Relaxed structures: CaSn2ZnO4

In CaSn2ZnO4 at 2 GPa, every O atom was replaced by S or Se. Each began in the structure of CaSn2ZnO4, and the atoms and the lattice relaxed at 2 GPa within its symmetry.

CaSn2ZnS4 (P4mm), at 2 GPa, relaxed in r2SCAN+rVV10:
{"group": "P4mm", "cell": {"a": 4.785, "c": 7.679}, "sites": [["Ca", "1a", 0, 0, 0.1693], ["S", "2c", 0, 0.5, 0.4418], ["S", "2c", 0, 0.5, 0.982], ["Sn", "1a", 0, 0, 0.6293], ["Sn", "1b", 0.5, 0.5, 0.8522], ["Zn", "1b", 0.5, 0.5, 0.5015]]}

CaSn2ZnS4 (P4mm), at 2 GPa, relaxed in rVV10:
{"group": "P4mm", "cell": {"a": 4.88, "c": 7.652}, "sites": [["Ca", "1a", 0, 0, 0.1695], ["S", "2c", 0, 0.5, 0.4416], ["S", "2c", 0, 0.5, 0.9846], ["Sn", "1a", 0, 0, 0.6378], ["Sn", "1b", 0.5, 0.5, 0.8516], ["Zn", "1b", 0.5, 0.5, 0.4888]]}

CaSn2ZnSe4 (P4mm), at 2 GPa, relaxed in r2SCAN+rVV10:
{"group": "P4mm", "cell": {"a": 5.03, "c": 7.768}, "sites": [["Ca", "1a", 0, 0, 0.1716], ["Se", "2c", 0, 0.5, 0.4436], ["Se", "2c", 0, 0.5, 0.9782], ["Sn", "1a", 0, 0, 0.6389], ["Sn", "1b", 0.5, 0.5, 0.8451], ["Zn", "1b", 0.5, 0.5, 0.5008]]}

CaSn2ZnSe4 (P4mm), at 2 GPa, relaxed in rVV10:
{"group": "P4mm", "cell": {"a": 5.135, "c": 7.77}, "sites": [["Ca", "1a", 0, 0, 0.1733], ["Se", "2c", 0, 0.5, 0.4424], ["Se", "2c", 0, 0.5, 0.9805], ["Sn", "1a", 0, 0, 0.6486], ["Sn", "1b", 0.5, 0.5, 0.8431], ["Zn", "1b", 0.5, 0.5, 0.489]]}
